Relaxed structures: TaNbCN

The amount of O in TaNbCN was varied, by putting it in place of one N atom in cells of 32 and 16 atoms. In each cell the atoms and the lattice relaxed.

TaNbCN (Pmm2), relaxed in r2SCAN (VASP):
{"group": "Pmm2", "cell": {"a": 2.865, "b": 3.007, "c": 5.183}, "sites": [["C", "1a", 0, 0, 0.6674], ["N", "1b", 0, 0.5, 0.1656], ["Nb", "1c", 0.5, 0, 0.3354], ["Ta", "1d", 0.5, 0.5, 0.8316]]}

O substituting for N in TaNbCN (Pmm2), 12.5% O, relaxed in r2SCAN (VASP):
{"group": "Fmm2", "cell": {"a": 11.49, "b": 12.016, "c": 10.355}, "sites": [["C", "8c", 0, 0.1245, 0.9601], ["C", "8c", 0, 0.1249, 0.4577], ["C", "16e", 0.2498, 0.1252, 0.458], ["N", "4a", 0, 0, 0.708], ["N", "8b", 0.25, 0.25, 0.2085], ["N", "8c", 0, 0.2496, 0.2079], ["N", "8d", 0.2491, 0, 0.2076], ["Nb", "16e", 0.1249, 0.125, 0.7927], ["Nb", "16e", 0.1266, 0.1266, 0.2937], ["O", "4a", 0, 0, 0.2077], ["Ta", "8d", 0.1247, 0, 0.5407], ["Ta", "8d", 0.1268, 0, 0.0386], ["Ta", "16e", 0.1248, 0.25, 0.0411]]}

O substituting for N in TaNbCN (Pmm2), 12.5% O, relaxed in PBE (VASP):
{"group": "Fmm2", "cell": {"a": 11.526, "b": 12.042, "c": 10.378}, "sites": [["C", "8c", 0, 0.1244, 0.9597], ["C", "8c", 0, 0.125, 0.4574], ["C", "16e", 0.2498, 0.1252, 0.4577], ["N", "4a", 0, 0, 0.7083], ["N", "8b", 0.25, 0.25, 0.2089], ["N", "8c", 0, 0.2496, 0.2084], ["N", "8d", 0.2491, 0, 0.208], ["Nb", "16e", 0.1249, 0.1249, 0.7926], ["Nb", "16e", 0.1266, 0.1266, 0.2936], ["O", "4a", 0, 0, 0.2078], ["Ta", "8d", 0.1247, 0, 0.5407], ["Ta", "8d", 0.1268, 0, 0.0387], ["Ta", "16e", 0.1248, 0.2499, 0.0412]]}

O substituting for N in TaNbCN (Pmm2), 25% O, relaxed in r2SCAN (VASP):
{"group": "Fmm2", "cell": {"a": 6.012, "b": 11.518, "c": 10.331}, "sites": [["C", "8b", 0.25, 0.25, 0.4174], ["C", "8d", 0.2489, 0, 0.9158], ["N", "4a", 0, 0, 0.1664], ["N", "8c", 0, 0.2494, 0.6665], ["Nb", "16e", 0.2467, 0.1264, 0.0815], ["O", "4a", 0, 0, 0.6673], ["Ta", "8c", 0, 0.1245, 0.334], ["Ta", "8c", 0, 0.1265, 0.8365]]}

O substituting for N in TaNbCN (Pmm2), 25% O, relaxed in PBE (VASP):
{"group": "Fmm2", "cell": {"a": 6.025, "b": 11.554, "c": 10.356}, "sites": [["C", "8b", 0.25, 0.25, 0.4177], ["C", "8d", 0.2487, 0, 0.9162], ["N", "4a", 0, 0, 0.166], ["N", "8c", 0, 0.2494, 0.6661], ["Nb", "16e", 0.2466, 0.1264, 0.0816], ["O", "4a", 0, 0, 0.6671], ["Ta", "8c", 0, 0.1245, 0.3339], ["Ta", "8c", 0, 0.1265, 0.8363]]}
